Crystal record: CuGaW2O8 (P2)

The starting structure is that of ZnWO4 (P2/c), with Zn replaced by equal parts of Cu and Ga in one ordered arrangement.

Method
PBE: plane-wave DFT (VASP), gave the structure
MACE-MPA-0: machine-learned potential, relaxed for itself

Computing times, on virtual CPUs of a shared server
Method | k-points | One run
PBE (VASP) | 6×5×5 | 4.2 min on 2 CPUs
MACE-MPA-0 | n/a | under 1 s on 1 CPU
One run is the wall time to compute the 12-atom cell from scratch, at fixed geometry with those k-points, plus any analysis of its bands, orbitals and charges, which differs between methods.

Spin-orbit coupling is left out of the properties listed below, though the crystal holds W.

Properties
Property | Method and value
Band gap (eV) | PBE gives 0.54
Formation energy (eV/atom) | PBE gives −1.821
Volume per atom (Å³) | PBE gives 11.12, MACE-MPA-0 gives 11.41
Bulk modulus (GPa) | MACE-MPA-0 gives 144
Harmonic-mean electron mass (m_e) | PBE gives 1.619

In PBE the gap is direct; the valence edge is mainly Cu d; the conduction edge is mainly W d.

Stability
At 0 K, MACE-MPA-0 finds no imaginary vibration in a supercell of 48 atoms.

Structure
The crystal is monoclinic (P2). Its primitive cell in POSCAR format:
CuGaW2O8
1.0
4.6683 0 0
0 5.7282 0
-0.0767 0 4.9912
O Cu Ga W
8 1 1 2
Direct
0.7673 0.1175 0.821
0.2327 0.1175 0.179
0.2054 0.895 0.6827
0.7946 0.895 0.3173
0.7414 0.3679 0.334
0.2586 0.3679 0.666
0.2625 0.617 0.1418
0.7375 0.617 0.8582
0.5 0.6748 0.5
0.5 0.337 0
0 0.1727 0.5
0 0.8207 0

Ga has 6 O at 1.99 to 2.08 Å; Cu has 6 O at 2.09 to 2.25 Å; W has 6 O at 1.83 to 2.20 Å.